Relaxed structures: SrO2

In SrO2, every Sr atom was replaced by Ca or Ba. Each began in the structure of SrO2, and the atoms and the lattice relaxed within its symmetry.

SrO2 (Cmcm), relaxed in LDA+SOC (our DFT code):
{"group": "Cmcm", "cell": {"a": 5.221, "b": 7.837, "c": 4.8}, "sites": [["O", "8g", 0.1402, 0.1351, 0.25], ["Sr", "4c", 0, 0.1686, 0.75]]}

SrO2 (Cmcm), relaxed in sX-LDA (VASP):
{"group": "Cmcm", "cell": {"a": 5.076, "b": 8.072, "c": 4.801}, "sites": [["O", "8g", 0.1437, 0.1337, 0.25], ["Sr", "4c", 0, 0.1616, 0.75]]}

CaO2 (Cmcm), relaxed in LDA+SOC (our DFT code):
{"group": "Cmcm", "cell": {"a": 4.364, "b": 8.067, "c": 4.48}, "sites": [["Ca", "4c", 0, 0.1477, 0.75], ["O", "8g", 0.1685, 0.1283, 0.25]]}

CaO2 (Cmcm), relaxed in LDA (SIESTA) (doubtful: it relaxed to a cell whose proportions differ from the given one's by over 8%):
{"group": "Cmcm", "cell": {"a": 4.211, "b": 8.251, "c": 4.485}, "sites": [["Ca", "4c", 0, 0.1437, 0.75], ["O", "8g", 0.1771, 0.1272, 0.25]]}

BaO2 (Cmcm), relaxed in r2SCAN (our DFT code):
{"group": "Cmcm", "cell": {"a": 6.15, "b": 7.638, "c": 5.211}, "sites": [["Ba", "4c", 0, 0.1937, 0.75], ["O", "8g", 0.1207, 0.1441, 0.25]]}

BaO2 (Cmcm), relaxed in sX-LDA (VASP):
{"group": "Cmcm", "cell": {"a": 5.931, "b": 7.611, "c": 5.093}, "sites": [["Ba", "4c", 0, 0.1903, 0.75], ["O", "8g", 0.1223, 0.1414, 0.25]]}

CaO2 (Cmcm), held on the lattice of SrO2, relaxed in PBEsol (VASP) (doubtful):
{"group": "Cmcm", "cell": {"a": 5.158, "b": 8.184, "c": 4.872}, "sites": [["Ca", "4c", 0, 0.1494, 0.75], ["O", "8g", 0.1462, 0.1318, 0.25]]}

CaO2 (Cmcm), held on the lattice of SrO2, relaxed in LDA+SOC (our DFT code):
{"group": "Cmcm", "cell": {"a": 5.22, "b": 7.838, "c": 4.8}, "sites": [["Ca", "4c", 0, 0.1547, 0.75], ["O", "8g", 0.1417, 0.1345, 0.25]]}

CaO2 (Cmcm), held on the lattice of SrO2, relaxed in r2SCAN (our DFT code):
{"group": "Cmcm", "cell": {"a": 5.178, "b": 8.238, "c": 4.893}, "sites": [["Ca", "4c", 0, 0.1493, 0.75], ["O", "8g", 0.1459, 0.1319, 0.25]]}

CaO2 (Cmcm), held on the lattice of SrO2, relaxed in HSE06 (our DFT code):
{"group": "Cmcm", "cell": {"a": 5.158, "b": 8.254, "c": 4.895}, "sites": [["Ca", "4c", 0, 0.1485, 0.75], ["O", "8g", 0.1442, 0.1319, 0.25]]}

CaO2 (Cmcm), held on the lattice of SrO2, relaxed in LDA (SIESTA):
{"group": "Cmcm", "cell": {"a": 4.987, "b": 8.172, "c": 4.805}, "sites": [["Ca", "4c", 0, 0.15, 0.75], ["O", "8g", 0.1502, 0.132, 0.25]]}
